Relaxed structures: Mg2GeSiN4

In Mg2GeSiN4, one Mg atom in 8 (site 1 of 2) was replaced by Al or Bi. All runs used one cell of 32 atoms, in which the atoms and the lattice relaxed.

Mg2GeSiN4 (P21), relaxed in r2SCAN+D3(BJ):
{"group": "P2_1", "cell": {"a": 5.367, "b": 5.046, "c": 6.515, "beta": 90.13}, "sites": [["Ge", "2a", 0.4271, 0.5008, 0.3704], ["Mg", "2a", 0.0796, 0.9884, 0.3722], ["Mg", "2a", 0.41, 0.4899, 0.8818], ["N", "2a", 0.0516, 0.3416, 0.9072], ["N", "2a", 0.0921, 0.4057, 0.345], ["N", "2a", 0.3846, 0.9023, 0.8567], ["N", "2a", 0.4436, 0.866, 0.3906], ["Si", "2a", 0.0719, 0.9974, 0.8779]]}

Al substituting for Mg (site 1 of 2) in Mg2GeSiN4 (P21), 1 in 8, relaxed in r2SCAN:
32
Lattice="-5.4013 -5.0638 -0.0255 5.407 -5.0698 0.0037 0.0207 -5.0528 6.5208" pbc="T T T"
N 0.275 -6.809 0.572
N 0.292 -1.73 0.61
Mg -3.177 -7.558 0.748
Si 0.4 -5.065 0.745
Si 0.385 -10.125 0.787
Mg 2.22 -7.533 0.761
N 2.145 -4.637 0.768
N -3.355 -4.539 0.879
N -0.464 -9.656 2.245
N -0.415 -4.603 2.231
Mg -0.422 -7.531 2.418
Ge 3.115 -5.076 2.418
Ge -2.283 -5.046 2.395
Mg -0.424 -2.488 2.428
N -2.39 -6.912 2.528
N 3.017 -6.948 2.556
N -2.992 -9.424 3.966
Mg 0.448 -10.067 4.101
N 2.471 -9.486 4.098
Ge -3.09 -7.58 4.095
Ge 2.328 -7.602 4.133
Mg 0.462 -5.005 4.09
N 0.499 -12.196 4.264
N 0.523 -7.122 4.27
N -2.059 -12.13 5.571
N -2.026 -6.941 5.568
Si -0.4 -12.637 5.705
Mg -2.212 -10.075 5.733
Al 3.222 -10.096 5.731
Si -0.356 -7.552 5.726
N 4.989 -9.361 5.934
N -0.305 -9.291 5.91

Al substituting for Mg (site 1 of 2) in Mg2GeSiN4 (P21), 1 in 8, relaxed in PBEsol:
32
Lattice="-5.4051 -5.0759 -0.0245 5.4086 -5.0795 0.0041 0.0192 -5.0646 6.535" pbc="T T T"
N 0.271 -6.822 0.577
N 0.293 -1.733 0.612
Si 0.396 -5.073 0.748
Si 0.386 -10.146 0.793
Mg -3.18 -7.58 0.751
Mg 2.221 -7.548 0.76
N 2.144 -4.646 0.776
N -3.35 -4.547 0.893
N -0.425 -4.608 2.237
N -0.464 -9.675 2.255
Mg -0.42 -7.553 2.423
Ge -2.285 -5.064 2.402
Ge 3.116 -5.086 2.423
Mg -0.422 -2.492 2.432
N -2.392 -6.933 2.532
N 3.016 -6.962 2.557
N -2.999 -9.449 3.974
Mg 0.444 -10.092 4.111
N 2.474 -9.508 4.101
Ge -3.094 -7.598 4.106
Ge 2.327 -7.617 4.138
Mg 0.453 -5.018 4.099
N 0.494 -12.22 4.273
N 0.519 -7.136 4.275
N -2.066 -12.16 5.586
N -2.031 -6.955 5.581
Si -0.401 -12.665 5.719
Mg -2.217 -10.1 5.748
Al 3.222 -10.114 5.746
Si -0.358 -7.566 5.737
N 4.996 -9.379 5.949
N -0.307 -9.311 5.92

Al substituting for Mg (site 1 of 2) in Mg2GeSiN4 (P21), 1 in 8, relaxed in r2SCAN+D3(BJ):
32
Lattice="-5.3816 -5.0389 -0.026 5.3881 -5.0458 0.0029 0.0209 -5.0276 6.5016" pbc="T T T"
N 0.279 -6.781 0.57
N 0.287 -1.726 0.611
Mg -3.165 -7.517 0.745
Si 0.405 -5.042 0.747
Si 0.382 -10.076 0.779
Mg 2.215 -7.499 0.758
N 2.145 -4.613 0.769
N -3.346 -4.517 0.863
N -0.463 -9.605 2.237
N -0.399 -4.583 2.231
Mg -0.418 -7.488 2.409
Ge 3.104 -5.051 2.412
Ge -2.274 -5.01 2.385
Mg -0.421 -2.479 2.422
N -2.381 -6.875 2.517
N 3.007 -6.918 2.548
N -2.976 -9.378 3.956
Mg 0.442 -10.017 4.087
N 2.454 -9.443 4.092
Ge 2.318 -7.566 4.122
Ge -3.078 -7.539 4.078
Mg 0.463 -4.98 4.081
N 0.498 -12.136 4.248
N 0.518 -7.087 4.256
N -2.052 -12.068 5.554
N -2.023 -6.91 5.551
Si -0.398 -12.576 5.686
Mg -2.202 -10.024 5.716
Al 3.208 -10.047 5.714
Si -0.357 -7.517 5.709
N -0.303 -9.251 5.894
N 4.969 -9.318 5.91

Bi substituting for Mg (site 1 of 2) in Mg2GeSiN4 (P21), 1 in 8, spin-polarized, relaxed in r2SCAN:
32
Lattice="-5.4378 -5.1648 -0.0074 5.4388 -5.1659 0.0104 0.0114 -5.1674 6.6169" pbc="T T T"
N 0.289 -6.863 0.644
N 0.24 -1.736 0.582
Si 0.416 -10.316 0.794
Mg 2.148 -7.876 0.81
Mg -3.196 -7.557 0.803
Si 0.372 -5.12 0.866
N -3.303 -4.813 0.955
N 1.979 -4.461 1.171
N -0.504 -9.83 2.24
N -0.533 -4.664 2.311
Ge -2.304 -5.195 2.445
Mg -0.456 -2.525 2.436
Mg -0.429 -7.692 2.479
N 3.011 -7.009 2.531
Ge 3.126 -5.154 2.458
N -2.379 -7.044 2.664
N 2.305 -9.483 3.829
N -3.007 -9.699 4.018
Mg 0.429 -10.287 4.126
Ge -3.142 -7.857 4.139
Ge 2.338 -7.657 4.133
Mg 0.448 -5.103 4.183
N 0.52 -12.41 4.296
N 0.504 -7.241 4.359
N -2.037 -12.414 5.639
N -2.098 -7.616 5.688
Si -0.31 -12.847 5.808
Bi 2.98 -10.447 5.817
Mg -2.183 -10.223 5.825
Si -0.346 -7.794 5.815
N 0.079 -14.509 6.025
N -0.197 -9.527 6.024

Bi substituting for Mg (site 1 of 2) in Mg2GeSiN4 (P21), 1 in 8, spin-polarized, relaxed in PBEsol:
32
Lattice="-5.4378 -5.1687 -0.0061 5.4384 -5.1694 0.0102 0.0102 -5.1717 6.6329" pbc="T T T"
N 0.287 -6.873 0.645
N 0.241 -1.741 0.586
Si 0.41 -10.325 0.797
Mg 2.151 -7.878 0.812
Mg -3.193 -7.565 0.804
Si 0.374 -5.125 0.865
N -3.305 -4.811 0.956
N 1.98 -4.458 1.178
N -0.501 -9.835 2.25
N -0.53 -4.668 2.316
Mg -0.451 -2.532 2.441
Mg -0.426 -7.7 2.485
N 3.012 -7.017 2.536
Ge -2.305 -5.199 2.452
Ge 3.127 -5.156 2.466
N -2.381 -7.053 2.667
N 2.307 -9.495 3.848
N -3.006 -9.708 4.035
Mg 0.424 -10.295 4.137
Ge 2.338 -7.661 4.145
Ge -3.144 -7.858 4.152
Mg 0.443 -5.111 4.186
N 0.513 -12.417 4.305
N 0.502 -7.246 4.366
N -2.043 -12.422 5.657
N -2.102 -7.611 5.704
Si -0.313 -12.855 5.82
Bi 2.991 -10.448 5.841
Mg -2.187 -10.237 5.843
Si -0.347 -7.796 5.827
N 0.067 -14.528 6.031
N -0.198 -9.536 6.035

Bi substituting for Mg (site 1 of 2) in Mg2GeSiN4 (P21), 1 in 8, spin-polarized, relaxed in r2SCAN+D3(BJ):
32
Lattice="-5.4141 -5.1428 -0.0088 5.4178 -5.1468 0.0109 0.0139 -5.1462 6.5938" pbc="T T T"
N 0.291 -6.836 0.645
N 0.238 -1.731 0.581
Si 0.419 -10.276 0.792
Mg 2.14 -7.849 0.806
Mg -3.178 -7.518 0.798
Si 0.376 -5.097 0.864
N -3.283 -4.797 0.95
N 1.978 -4.434 1.164
N -0.496 -9.789 2.235
N -0.525 -4.641 2.306
Ge -2.289 -5.174 2.438
Ge 3.116 -5.133 2.447
Mg -0.451 -2.514 2.428
Mg -0.421 -7.662 2.471
N 3.001 -6.984 2.516
N -2.365 -7.018 2.655
N 2.296 -9.445 3.817
N -2.995 -9.667 4.003
Mg 0.426 -10.245 4.11
Ge -3.129 -7.83 4.123
Ge 2.329 -7.623 4.119
Mg 0.441 -5.083 4.17
N 0.519 -12.357 4.278
N 0.501 -7.21 4.341
N -2.027 -12.36 5.619
N -2.091 -7.594 5.669
Si -0.305 -12.792 5.787
Bi 2.974 -10.408 5.794
Mg -2.17 -10.179 5.803
Si -0.344 -7.764 5.793
N 0.085 -14.45 6.004
N -0.19 -9.492 6
